Relaxed structures: InGa3Se4

In InGa3Se4, one Ga atom in 12 (site 2 of 3) was replaced by Si, Fe or Zn. All runs used one cell of 32 atoms, in which the atoms and the lattice relaxed.

Si substituting for Ga (site 2 of 3) in InGa3Se4 (P3m1), 1 in 12, relaxed in PBE+D3(BJ) (GPAW):
{"group": "P3m1", "cell": {"a": 7.69, "c": 15.916}, "sites": [["Ga", "1a", 0, 0, 0.0747], ["Ga", "1b", "1/3", "2/3", 0.4129], ["Ga", "3d", 0.0065, 0.5032, 0.0783], ["Ga", "3d", 0.0118, 0.5059, 0.9246], ["Ga", "3d", 0.3347, 0.1674, 0.4135], ["In", "1b", "1/3", "2/3", 0.5768], ["In", "3d", 0.3351, 0.1675, 0.5778], ["Se", "1b", "1/3", "2/3", 0.155], ["Se", "1b", "1/3", "2/3", 0.8457], ["Se", "1c", "2/3", "1/3", 0.3394], ["Se", "1c", "2/3", "1/3", 0.6676], ["Se", "3d", 0.1663, 0.3325, 0.3411], ["Se", "3d", 0.1669, 0.3337, 0.6645], ["Se", "3d", 0.3222, 0.1611, 0.8559], ["Se", "3d", 0.3317, 0.1658, 0.147], ["Si", "1a", 0, 0, 0.92]]}

Fe substituting for Ga (site 2 of 3) in InGa3Se4 (P3m1), 1 in 12, spin-polarized, relaxed in PBE+D3(BJ) (GPAW):
{"group": "P3m1", "cell": {"a": 7.703, "c": 15.809}, "sites": [["Fe", "1a", 0, 0, 0.9104], ["Ga", "1a", 0, 0, 0.0664], ["Ga", "1b", "1/3", "2/3", 0.4138], ["Ga", "3d", 0.0006, 0.5003, 0.0791], ["Ga", "3d", 0.0014, 0.5007, 0.9242], ["Ga", "3d", 0.3341, 0.167, 0.4135], ["In", "1b", "1/3", "2/3", 0.5789], ["In", "3d", 0.3347, 0.1673, 0.5789], ["Se", "1b", "1/3", "2/3", 0.1524], ["Se", "1b", "1/3", "2/3", 0.8519], ["Se", "1c", "2/3", "1/3", 0.3395], ["Se", "1c", "2/3", "1/3", 0.6674], ["Se", "3d", 0.1665, 0.333, 0.6659], ["Se", "3d", 0.1666, 0.3333, 0.3408], ["Se", "3d", 0.3272, 0.1636, 0.1476], ["Se", "3d", 0.3306, 0.1653, 0.8563]]}

Zn substituting for Ga (site 2 of 3) in InGa3Se4 (P3m1), 1 in 12, spin-polarized, relaxed in PBE+D3(BJ) (GPAW):
{"group": "P3m1", "cell": {"a": 7.711, "c": 15.753}, "sites": [["Ga", "1a", 0, 0, 0.072], ["Ga", "1b", "1/3", "2/3", 0.4132], ["Ga", "3d", 0.3335, 0.1667, 0.4129], ["Ga", "3d", 0.5017, 0.0033, 0.0788], ["Ga", "3d", 0.5028, 0.0056, 0.9223], ["In", "1b", "1/3", "2/3", 0.5792], ["In", "3d", 0.3337, 0.1669, 0.579], ["Se", "1b", "1/3", "2/3", 0.1489], ["Se", "1b", "1/3", "2/3", 0.8549], ["Se", "1c", "2/3", "1/3", 0.3398], ["Se", "1c", "2/3", "1/3", 0.6664], ["Se", "3d", 0.1665, 0.3331, 0.6664], ["Se", "3d", 0.1667, 0.3334, 0.3401], ["Se", "3d", 0.3316, 0.1658, 0.1508], ["Se", "3d", 0.3347, 0.1674, 0.8524], ["Zn", "1a", 0, 0, 0.9175]]}
